Relaxed structures: LaCrSb3

In LaCrSb3, every Cr atom was replaced by Mo or W. Each began in the structure of LaCrSb3, and the atoms and the lattice relaxed within its symmetry.

LaMoSb3 (Pbcm), held on the lattice of LaCrSb3, relaxed in PBE:
{"group": "Pbcm", "cell": {"a": 13.334, "b": 6.295, "c": 6.181}, "sites": [["La", "4d", 0.3088, 0.5043, 0.75], ["Mo", "4c", 0.0989, 0.75, 0], ["Sb", "4c", 0.4993, 0.75, 0], ["Sb", "4d", 0.0631, 0.1076, 0.25], ["Sb", "4d", 0.2151, 0.0172, 0.75]]}
